Relaxed structures: PtAgCu8Al2

In PtAgCu8Al2, one Ag atom in 4 was replaced by Li or In. All runs used one cell of 48 atoms, in which the atoms and the lattice relaxed.

PtAgCu8Al2 (P1), relaxed in r2SCAN:
48
Lattice="-7.5043 0 -0.0019 3.7522 -7.3208 -0.0005 1.8789 -1.828 11.0685" pbc="T T T"
Cu -1.877 -5.491 0.007
Cu 1.875 -5.491 0.008
Cu -5.629 -1.83 0.007
Cu -1.877 -1.83 0.008
Cu -1.877 -7.32 1.735
Cu 1.875 -7.32 1.736
Cu -3.752 -5.49 1.75
Cu -1.877 -3.66 1.736
Cu 1.875 -3.66 1.737
Cu 0 -5.49 1.751
Cu -3.752 -1.83 1.75
Cu 0 -1.83 1.751
Cu 0.001 -7.32 3.564
Cu 3.753 -7.32 3.565
Pt -1.875 -5.49 3.564
Pt 1.877 -5.49 3.565
Cu -3.752 -3.66 3.563
Cu 0.001 -3.66 3.564
Pt -5.627 -1.83 3.564
Pt -1.875 -1.83 3.565
Cu -1.873 -7.32 5.552
Cu 1.879 -7.32 5.553
Ag -3.75 -5.49 5.591
Ag 0.002 -5.49 5.592
Cu -1.873 -3.66 5.553
Cu 1.879 -3.66 5.554
Ag -3.75 -1.829 5.592
Ag 0.002 -1.829 5.593
Al 0.002 -7.319 7.534
Al 3.755 -7.319 7.535
Cu -1.873 -5.489 7.489
Cu 1.879 -5.489 7.49
Al -3.75 -3.659 7.533
Al 0.002 -3.659 7.534
Cu -5.626 -1.828 7.489
Cu -1.873 -1.828 7.49
Cu -1.874 -7.319 9.276
Cu 1.878 -7.319 9.277
Cu -3.749 -5.489 9.287
Cu 0.003 -5.489 9.288
Cu -1.874 -3.658 9.277
Cu 1.878 -3.658 9.278
Cu -3.749 -1.828 9.288
Cu 0.003 -1.828 9.289
Al -1.874 -5.488 11.041
Al 1.879 -5.488 11.042
Al -5.626 -1.828 11.04
Al -1.874 -1.828 11.041

PtAgCu8Al2 (P1), relaxed in PBEsol:
48
Lattice="-7.4694 0.0002 -0.0009 3.7349 -7.303 -0.0012 1.8688 -1.8232 11.0123" pbc="T T T"
Cu -1.868 -5.477 0.01
Cu 1.867 -5.477 0.011
Cu -5.603 -1.826 0.011
Cu -1.868 -1.826 0.011
Cu -1.868 -7.302 1.735
Cu 1.867 -7.302 1.736
Cu -3.735 -5.476 1.749
Cu 0 -5.476 1.75
Cu -1.868 -3.651 1.736
Cu 1.867 -3.651 1.737
Cu -3.735 -1.825 1.75
Cu 0 -1.825 1.751
Cu 0 -7.302 3.554
Cu 3.735 -7.302 3.555
Pt -1.867 -5.477 3.553
Pt 1.868 -5.477 3.553
Cu -3.734 -3.651 3.555
Cu 0 -3.651 3.555
Pt -5.602 -1.825 3.553
Pt -1.867 -1.825 3.554
Cu -1.865 -7.302 5.514
Cu 1.869 -7.302 5.515
Cu -1.866 -3.651 5.515
Cu 1.869 -3.651 5.516
Ag -3.733 -5.476 5.562
Ag 0.002 -5.476 5.562
Ag -3.733 -1.825 5.563
Ag 0.002 -1.825 5.563
Cu -1.866 -5.475 7.443
Cu 1.869 -5.475 7.444
Cu -5.6 -1.823 7.444
Cu -1.866 -1.823 7.444
Al 0.002 -7.301 7.483
Al 3.736 -7.301 7.484
Al -3.733 -3.65 7.484
Al 0.002 -3.65 7.484
Cu -1.866 -7.3 9.226
Cu 1.868 -7.3 9.226
Cu -3.733 -5.475 9.236
Cu 0.002 -5.475 9.236
Cu -1.866 -3.649 9.227
Cu 1.868 -3.649 9.227
Cu -3.733 -1.823 9.237
Cu 0.002 -1.824 9.237
Al -1.866 -5.474 10.988
Al 1.869 -5.474 10.988
Al -5.601 -1.823 10.988
Al -1.866 -1.823 10.989

PtAgCu8Al2 (P1), relaxed in HSE06:
48
Lattice="-7.5994 -0.0011 -0.0026 3.7986 -7.4087 -0.0007 1.9035 -1.849 11.1058" pbc="T T T"
Cu -1.902 -5.557 0.015
Cu 1.898 -5.557 0.017
Cu -5.701 -1.853 0.015
Cu -1.901 -1.853 0.016
Cu -1.902 -7.409 1.752
Cu 1.897 -7.409 1.753
Cu -3.801 -5.557 1.765
Cu -0.001 -5.556 1.766
Cu -1.902 -3.705 1.753
Cu 1.898 -3.704 1.754
Cu -3.8 -1.852 1.766
Cu 0 -1.851 1.767
Cu 0 -7.409 3.583
Cu 3.799 -7.408 3.584
Pt -1.899 -5.557 3.576
Pt 1.9 -5.556 3.577
Cu -3.799 -3.705 3.582
Cu 0 -3.704 3.584
Pt -5.698 -1.853 3.576
Pt -1.899 -1.852 3.577
Cu -1.897 -7.408 5.553
Cu 1.903 -7.407 5.554
Ag -3.797 -5.556 5.601
Ag 0.002 -5.556 5.603
Cu -1.897 -3.703 5.554
Cu 1.903 -3.703 5.555
Ag -3.797 -1.852 5.602
Ag 0.003 -1.851 5.604
Cu -1.897 -5.554 7.504
Cu 1.903 -5.554 7.505
Cu -5.696 -1.85 7.503
Cu -1.896 -1.85 7.505
Al 0.002 -7.407 7.551
Al 3.802 -7.407 7.552
Al -3.797 -3.703 7.551
Al 0.002 -3.703 7.552
Cu -1.899 -7.407 9.308
Cu 1.901 -7.406 9.309
Cu -3.796 -5.555 9.317
Cu 0.004 -5.554 9.318
Cu -1.899 -3.702 9.309
Cu 1.901 -3.702 9.31
Cu -3.795 -1.85 9.318
Cu 0.004 -1.849 9.319
Al -1.897 -5.554 11.081
Al 1.903 -5.554 11.083
Al -5.696 -1.85 11.081
Al -1.896 -1.85 11.082

Li substituting for Ag in PtAgCu8Al2 (P1), 1 in 4, relaxed in r2SCAN:
48
Lattice="-7.483 0.0002 -0.0023 3.7416 -7.2931 0 1.8742 -1.8216 11.0563" pbc="T T T"
Cu -1.868 -5.47 0.008
Cu 1.867 -5.472 0.007
Cu -5.613 -1.821 0.009
Cu -1.871 -1.823 0.012
Cu -1.869 -7.288 1.747
Cu 1.869 -7.289 1.748
Cu 1.868 -3.651 1.747
Cu -3.742 -5.471 1.762
Cu 0.001 -5.471 1.765
Cu -1.869 -3.651 1.751
Cu -3.743 -1.824 1.757
Cu 0.001 -1.819 1.759
Cu 0.002 -7.298 3.592
Cu 3.742 -7.281 3.572
Pt -1.836 -5.47 3.6
Pt 1.84 -5.469 3.6
Cu -3.741 -3.658 3.568
Cu 0.001 -3.641 3.592
Pt -5.611 -1.823 3.575
Pt -1.87 -1.822 3.576
Li 0.002 -5.469 5.42
Cu -1.811 -7.259 5.557
Cu 1.816 -7.257 5.559
Ag -3.739 -5.468 5.586
Cu -1.81 -3.681 5.558
Cu 1.816 -3.68 5.559
Ag -3.737 -1.857 5.594
Ag 0.001 -1.789 5.595
Cu -1.825 -5.468 7.437
Cu 1.831 -5.467 7.44
Al 0.001 -7.275 7.495
Al 3.746 -7.273 7.526
Al -3.738 -3.665 7.525
Al 0.002 -3.663 7.496
Cu -5.609 -1.822 7.474
Cu -1.868 -1.822 7.48
Cu -1.865 -7.285 9.258
Cu 1.87 -7.284 9.256
Cu -3.736 -5.468 9.28
Cu 0.003 -5.468 9.265
Cu -1.865 -3.653 9.263
Cu 1.87 -3.65 9.263
Cu -3.739 -1.818 9.266
Cu 0.005 -1.825 9.268
Al -1.863 -5.473 11.036
Al 1.87 -5.469 11.033
Al -5.609 -1.817 11.03
Al -1.868 -1.82 11.026

Li substituting for Ag in PtAgCu8Al2 (P1), 1 in 4, relaxed in PBEsol:
48
Lattice="-7.4494 0.0003 -0.0018 3.7251 -7.2761 -0.0004 1.8651 -1.8171 11.0038" pbc="T T T"
Cu -1.859 -5.457 0.011
Cu 1.859 -5.459 0.011
Cu -5.588 -1.817 0.013
Cu -1.863 -1.819 0.015
Cu -1.861 -7.272 1.747
Cu 1.861 -7.272 1.747
Cu 1.86 -3.641 1.747
Cu -3.725 -5.457 1.759
Cu 0.001 -5.457 1.764
Cu -1.861 -3.641 1.751
Cu -3.726 -1.819 1.758
Cu 0.001 -1.814 1.759
Cu 0.001 -7.278 3.582
Cu 3.726 -7.265 3.564
Pt -1.832 -5.457 3.585
Pt 1.835 -5.456 3.585
Cu -3.724 -3.648 3.561
Cu 0.001 -3.635 3.582
Pt -5.586 -1.819 3.566
Pt -1.862 -1.818 3.566
Li 0.002 -5.456 5.395
Cu -1.806 -7.243 5.522
Cu 1.811 -7.242 5.523
Cu -1.806 -3.671 5.523
Cu 1.811 -3.67 5.523
Ag -3.723 -5.455 5.558
Ag -3.721 -1.848 5.566
Ag 0.001 -1.789 5.567
Al 0.001 -7.258 7.45
Cu -1.818 -5.455 7.395
Cu 1.823 -5.455 7.398
Cu -5.585 -1.817 7.432
Cu -1.86 -1.818 7.436
Al 3.729 -7.257 7.478
Al -3.722 -3.655 7.477
Al 0.002 -3.653 7.451
Cu -1.857 -7.268 9.212
Cu 1.862 -7.267 9.21
Cu -3.72 -5.455 9.232
Cu 0.002 -5.455 9.216
Cu -1.858 -3.644 9.216
Cu 1.862 -3.641 9.216
Cu -3.723 -1.814 9.219
Cu 0.004 -1.821 9.22
Al -1.855 -5.459 10.986
Al 1.86 -5.455 10.984
Al -5.584 -1.813 10.98
Al -1.86 -1.816 10.978

Li substituting for Ag in PtAgCu8Al2 (P1), 1 in 4, relaxed in HSE06:
48
Lattice="-7.5668 -0.0008 -0.0031 3.7826 -7.3779 -0.0002 1.8962 -1.8417 11.1226" pbc="T T T"
Cu -1.889 -5.535 0.014
Cu 1.886 -5.534 0.016
Cu -5.676 -1.844 0.017
Cu -1.893 -1.844 0.021
Cu -1.892 -7.375 1.768
Cu 1.889 -7.374 1.769
Cu -3.785 -5.535 1.782
Cu 0.001 -5.534 1.784
Cu -1.892 -3.693 1.773
Cu 1.888 -3.692 1.77
Cu -3.786 -1.848 1.778
Cu 0.001 -1.837 1.781
Cu 0.001 -7.384 3.613
Cu 3.784 -7.367 3.607
Pt -1.86 -5.535 3.618
Pt 1.863 -5.533 3.619
Cu -3.783 -3.699 3.603
Cu 0.001 -3.682 3.614
Pt -5.674 -1.844 3.598
Pt -1.89 -1.844 3.598
Li 0.001 -5.533 5.422
Cu -1.835 -7.346 5.575
Cu 1.841 -7.343 5.576
Ag -3.781 -5.532 5.612
Cu -1.834 -3.721 5.575
Cu 1.841 -3.72 5.576
Ag -3.778 -1.873 5.62
Ag 0 -1.816 5.621
Al 0 -7.363 7.538
Cu -1.841 -5.531 7.47
Cu 1.848 -5.53 7.475
Al 0.002 -3.701 7.539
Cu -5.672 -1.845 7.508
Cu -1.888 -1.843 7.517
Al 3.788 -7.355 7.561
Al -3.78 -3.71 7.559
Cu -1.887 -7.369 9.312
Cu 1.891 -7.368 9.312
Cu -3.777 -5.532 9.334
Cu 0.003 -5.531 9.319
Cu -1.887 -3.696 9.32
Cu 1.891 -3.692 9.319
Cu -3.781 -1.843 9.322
Cu 0.007 -1.842 9.325
Al -1.888 -9.215 11.099
Al -1.882 -5.538 11.107
Al 1.89 -5.53 11.104
Al -1.888 -1.841 11.096

In substituting for Ag in PtAgCu8Al2 (P1), 1 in 4, relaxed in r2SCAN:
48
Lattice="-7.526 -0.0006 -0.0023 3.7624 -7.3322 -0.0006 1.8848 -1.8305 11.1029" pbc="T T T"
Cu -1.88 -5.501 0.005
Cu 1.879 -5.495 0.006
Cu -5.645 -1.839 0.001
Cu -1.882 -1.832 0.004
Cu -1.89 -7.338 1.732
Cu 1.889 -7.335 1.734
Cu -3.764 -5.5 1.746
Cu 0.001 -5.5 1.749
Cu -1.889 -3.661 1.734
Cu 1.889 -3.661 1.737
Cu -3.765 -1.844 1.744
Cu 0.001 -1.822 1.747
Cu 0 -7.367 3.52
Cu 0 -3.63 3.521
Cu 3.763 -7.337 3.571
Pt -1.893 -5.499 3.563
Pt 1.894 -5.498 3.568
Cu -3.763 -3.661 3.57
Pt -5.643 -1.833 3.573
Pt -1.882 -1.833 3.571
In 0 -5.498 5.482
Cu -1.891 -7.355 5.589
Cu 1.894 -7.353 5.589
Ag -3.76 -5.499 5.618
Cu -1.891 -3.642 5.588
Cu 1.895 -3.642 5.59
Ag -3.76 -1.828 5.611
Ag 0.001 -1.837 5.611
Cu -1.856 -5.498 7.515
Cu 1.861 -5.497 7.515
Cu -5.642 -1.832 7.526
Cu -1.879 -1.83 7.53
Al 0.003 -7.375 7.611
Al 3.764 -7.331 7.563
Al -3.76 -3.664 7.562
Al 0.002 -3.62 7.612
Cu -1.883 -7.326 9.308
Cu 1.887 -7.325 9.315
Cu -3.761 -5.498 9.319
Cu 0.004 -5.497 9.326
Cu -1.883 -3.668 9.313
Cu 1.887 -3.669 9.313
Cu -3.759 -1.848 9.338
Cu 0.002 -1.814 9.339
Al -1.878 -5.5 11.075
Al 1.883 -5.495 11.086
Al -5.642 -1.828 11.074
Al -1.878 -1.832 11.085

In substituting for Ag in PtAgCu8Al2 (P1), 1 in 4, relaxed in PBEsol:
48
Lattice="-7.4868 -0.0008 -0.0028 3.7426 -7.3096 -0.0003 1.8756 -1.8249 11.064" pbc="T T T"
Cu -1.87 -5.484 0.008
Cu 1.869 -5.477 0.01
Cu -5.616 -1.834 0.005
Cu -1.872 -1.826 0.006
Cu -1.88 -7.316 1.735
Cu 1.879 -7.313 1.737
Cu -3.745 -5.483 1.744
Cu -1.88 -3.65 1.737
Cu 1.879 -3.649 1.739
Cu -3.745 -1.838 1.747
Cu 0.001 -1.816 1.749
Cu 0.001 -5.482 1.752
Cu 0 -7.342 3.517
Cu 0.001 -3.621 3.518
Cu 3.744 -7.316 3.57
Pt -1.887 -5.482 3.555
Pt 1.888 -5.481 3.559
Cu -3.743 -3.648 3.568
Pt -5.613 -1.828 3.568
Pt -1.872 -1.827 3.566
In 0 -5.481 5.466
Cu -1.884 -7.332 5.556
Cu 1.888 -7.33 5.556
Ag -3.741 -5.482 5.597
Cu -1.884 -3.632 5.556
Cu 1.888 -3.632 5.558
Ag -3.74 -1.817 5.59
Ag 0.001 -1.837 5.59
Al 3.745 -7.308 7.523
Cu -1.845 -5.481 7.48
Cu 1.852 -5.48 7.481
Al -3.74 -3.654 7.522
Cu -5.612 -1.826 7.489
Cu -1.868 -1.825 7.493
Al 0.003 -7.356 7.579
Al 0.002 -3.605 7.58
Cu -1.874 -7.304 9.272
Cu 1.879 -7.302 9.279
Cu -3.74 -5.481 9.282
Cu 0.005 -5.48 9.288
Cu -1.874 -3.657 9.277
Cu 1.879 -3.657 9.277
Cu -3.738 -1.845 9.301
Cu 0.003 -1.806 9.303
Al -1.867 -5.483 11.039
Al 1.874 -5.478 11.05
Al -5.612 -1.823 11.038
Al -1.868 -1.827 11.05

In substituting for Ag in PtAgCu8Al2 (P1), 1 in 4, relaxed in HSE06:
48
Lattice="-7.6257 -0.0004 -0.0021 3.8125 -7.4166 -0.0009 1.9094 -1.8512 11.1427" pbc="T T T"
Cu -1.906 -5.564 0.016
Cu 1.905 -5.556 0.012
Cu -5.72 -1.861 0.007
Cu -1.906 -1.853 0.014
Cu -1.915 -7.422 1.749
Cu 1.915 -7.418 1.752
Cu -3.815 -5.563 1.769
Cu 0.003 -5.563 1.768
Cu -1.916 -3.705 1.753
Cu 1.915 -3.704 1.756
Cu -3.815 -1.865 1.76
Cu 0.003 -1.84 1.763
Cu 0.001 -7.457 3.539
Cu 0.001 -3.666 3.54
Cu 3.813 -7.421 3.592
Pt -1.913 -5.563 3.584
Pt 1.915 -5.561 3.59
Cu -3.813 -3.703 3.591
Pt -5.717 -1.854 3.585
Pt -1.907 -1.854 3.582
In -0.001 -5.561 5.481
Cu -1.913 -7.44 5.587
Cu 1.917 -7.438 5.587
Ag -3.81 -5.562 5.634
Cu -1.914 -3.684 5.586
Cu 1.917 -3.683 5.588
Ag -3.809 -1.851 5.623
Ag 0 -1.856 5.621
Cu -1.877 -5.56 7.529
Cu 1.883 -5.561 7.528
Cu -5.718 -1.853 7.543
Cu -1.904 -1.851 7.548
Al 0.003 -7.463 7.634
Al 3.814 -7.419 7.582
Al -3.81 -3.703 7.583
Al 0.001 -3.658 7.634
Cu -1.907 -7.409 9.339
Cu 1.911 -7.408 9.348
Cu -3.81 -5.561 9.349
Cu -1.907 -3.712 9.345
Cu 1.911 -3.713 9.346
Cu 0.005 -5.56 9.363
Cu -3.809 -1.868 9.375
Cu 0.001 -1.834 9.374
Al -1.904 -5.564 11.121
Al 1.909 -5.558 11.134
Al -1.902 -1.854 11.13
Al -5.718 -1.847 11.118
